Relaxed structures: MgZn6O7

In MgZn6O7, every O atom was replaced by S, Se or Te. Each began in the structure of MgZn6O7, and the atoms and the lattice relaxed within its symmetry.

MgZn6O7 (R3m), relaxed in r2SCAN:
{"group": "R3m", "cell": {"a": 3.222, "c": 55.132}, "sites": [["Mg", "3a", 0, 0, 0.8568], ["O", "3a", 0, 0, 0.0358], ["O", "3a", 0, 0, 0.1788], ["O", "3a", 0, 0, 0.3214], ["O", "3a", 0, 0, 0.4644], ["O", "3a", 0, 0, 0.6071], ["O", "3a", 0, 0, 0.7501], ["O", "3a", 0, 0, 0.8925], ["Zn", "3a", 0, 0, 0.1431], ["Zn", "3a", 0, 0, 0.2857], ["Zn", "3a", 0, 0, 0.4286], ["Zn", "3a", 0, 0, 0.5714], ["Zn", "3a", 0, 0, 0.7143], ["Zn", "3a", 0, 0, 0]]}

MgZn6Se7 (R3m), relaxed in r2SCAN:
{"group": "R3m", "cell": {"a": 4.031, "c": 69.283}, "sites": [["Mg", "3a", 0, 0, 0.8572], ["Se", "3a", 0, 0, 0.0357], ["Se", "3a", 0, 0, 0.1768], ["Se", "3a", 0, 0, 0.322], ["Se", "3a", 0, 0, 0.4631], ["Se", "3a", 0, 0, 0.6083], ["Se", "3a", 0, 0, 0.7494], ["Se", "3a", 0, 0, 0.8945], ["Zn", "3a", 0, 0, 0.0003], ["Zn", "3a", 0, 0, 0.1414], ["Zn", "3a", 0, 0, 0.2866], ["Zn", "3a", 0, 0, 0.4277], ["Zn", "3a", 0, 0, 0.573], ["Zn", "3a", 0, 0, 0.714]]}

MgZn6Se7 (R3m), relaxed in PBEsol:
{"group": "R3m", "cell": {"a": 4.009, "c": 68.978}, "sites": [["Mg", "3a", 0, 0, 0.1427], ["Se", "3a", 0, 0, 0.1053], ["Se", "3a", 0, 0, 0.2507], ["Se", "3a", 0, 0, 0.3915], ["Se", "3a", 0, 0, 0.5371], ["Se", "3a", 0, 0, 0.6779], ["Se", "3a", 0, 0, 0.8235], ["Se", "3a", 0, 0, 0.9643], ["Zn", "3a", 0, 0, 0.286], ["Zn", "3a", 0, 0, 0.4268], ["Zn", "3a", 0, 0, 0.5724], ["Zn", "3a", 0, 0, 0.7133], ["Zn", "3a", 0, 0, 0.8588], ["Zn", "3a", 0, 0, 0.9997]]}
